Crystal record: HfSnSi2O8 (P1)

HfSnSi2O8 was modelled from SnSiO4 (C2; itself made from SiO2 by substitution) by replacing 50% of the Sn by Hf in an ordered pattern.

We optimised the atoms and lattice with plane-wave PBE in VASP. We then ran the hybrid HSE06@PBE (GPAW) on the result. For comparison we relaxed it with the machine-learned potential MACE-MPA-0.

Computing times, on virtual CPUs of a shared server
Method | k-points | One run
PBE (VASP) | 6×6×3 | not given
MS2 (VASP) | 6×6×3 | not given
HSE06@PBE (GPAW) | 4×4×2 | 6.2 min on 8 CPUs
MACE-MPA-0 | n/a | under 1 s on 1 CPU
One run is the wall time to compute the 12-atom cell from scratch, at fixed geometry with those k-points, plus any analysis of its bands, orbitals and charges, which differs between methods.

The crystal is triclinic (P1). Its primitive cell in fractional coordinates:
a, b, c = 5.345, 5.294, 9.541 Å; α, β, γ = 91.3°, 92.96°, 59.94°
O 0.9828 0.5162 0.9763
O 0.4837 0.0141 0.0215
O 0.0742 0.5754 0.5484
O 0.4168 0.9218 0.4514
O 0.2844 0.4117 0.2204
O 0.5643 0.7675 0.7751
O 0.7077 0.2796 0.5123
O 0.4889 0.5088 0.9912
Si 0.6332 0.6987 0.9431
Si 0.3078 0.3653 0.0519
Hf 0.3603 0.3077 0.4207
Sn 0.6959 0.6332 0.5878

Property | Method and value
Band gap (eV) | PBE gives 3.33, HSE06@PBE gives 5.14
Formation energy (eV/atom) | PBE gives −2.517, MACE-MPA-0 gives −2.675
Volume per atom (Å³) | PBE gives 19.44, MACE-MPA-0 gives 19.33
Bulk modulus (GPa) | MACE-MPA-0 gives 33
Harmonic-mean electron mass (m_e) | PBE gives 0.979
Harmonic-mean hole mass (m_e) | PBE gives 1.77

In PBE the gap is direct; the valence edge is mainly O p; the conduction edge is mainly O p and Sn s.

At 0 K, MACE-MPA-0 finds a vibration that is very soft or unstable. Its PBE energy of mixing from SnSiO4 and HfSiO4 in the C2 structure is +10 meV/atom.